Crystal record: Hf2Pt2InSb (I-42d)

The starting structure is a calculated one from the Open Quantum Materials Database.

How was it computed?
r2SCAN: meta-GGA DFT (our DFT code), gave the structure
HSE06: hybrid DFT (our DFT code), at the r2SCAN geometry
PBEsol: plane-wave DFT (our DFT code), relaxed for itself

Computing times, on virtual CPUs of a shared AMD EPYC server
Method | k-points | One run
r2SCAN (our DFT code) | 5×5×5 | 97 s on 2 CPUs
r2SCAN (VASP) | 5×5×5 | not given
PBEsol (our DFT code) | 5×5×5 | 1.7 min on 1 CPU
r2SCAN+D3(BJ) (our DFT code) | 5×5×5 | 81 s on 1 CPU
mBEEF (VASP) | 5×5×5 | not given
HSE06 (our DFT code) | 3×3×3 | 2 min on 2 CPUs
HSEsol (VASP) | 3×3×3 | not given
HSE06 (VASP) | 3×3×3 | not given
One run is the wall time to compute the 12-atom cell from scratch, at fixed geometry with those k-points, plus any analysis of its bands, orbitals and charges, which differs between methods. Semilocal runs correct the energies, forces and stresses of HSE06 (our DFT code), HSEsol (VASP) and HSE06 (VASP) for a coarse k-mesh, and a single run's time leaves them out.

Spin-orbit coupling is left out of the properties listed below, though the crystal holds Pt and Sb. The HSE06 k-mesh is coarse, which can put its gap about 0.1 eV off.

Where are the atoms?
The crystal is tetragonal (I-42d). Its primitive cell in fractional coordinates:
a, b, c = 7.785, 7.785, 7.785 Å; α, β, γ = 131.93°, 131.93°, 70.35°
In 0.75 0.25 0.5
In 0 0 0
Sb 0.25 0.75 0.5
Sb 0.5 0.5 0
Hf 0.9951 0.4951 0.5
Hf 0.5049 0.0049 0.5
Hf 0.7549 0.7549 0
Hf 0.2451 0.2451 0
Pt 0.6197 0.625 0.4947
Pt 0.375 0.8697 0.9947
Pt 0.1303 0.125 0.5053
Pt 0.875 0.3803 0.0053

What does the calculation predict?
Property | Method and value
Band gap (eV) | r2SCAN gives 1.01, HSE06 gives 1.18, PBEsol gives 0.89
Formation energy (eV/atom) | r2SCAN gives −1.037, PBEsol gives −0.910
Volume per atom (Å³) | r2SCAN gives 21.33, PBEsol gives 20.97
Bulk modulus (GPa) | PBEsol gives 150
Harmonic-mean electron mass (m_e) | HSE06 gives 0.644
Harmonic-mean hole mass (m_e) | r2SCAN gives 0.39, HSE06 gives 0.40, PBEsol gives 0.42

In r2SCAN the gap is direct; the valence edge is mainly Hf d; the conduction edge is mainly Hf d and Pt d.

What is known of its stability?
At 0 K, PBEsol finds no imaginary vibration at the zone centre.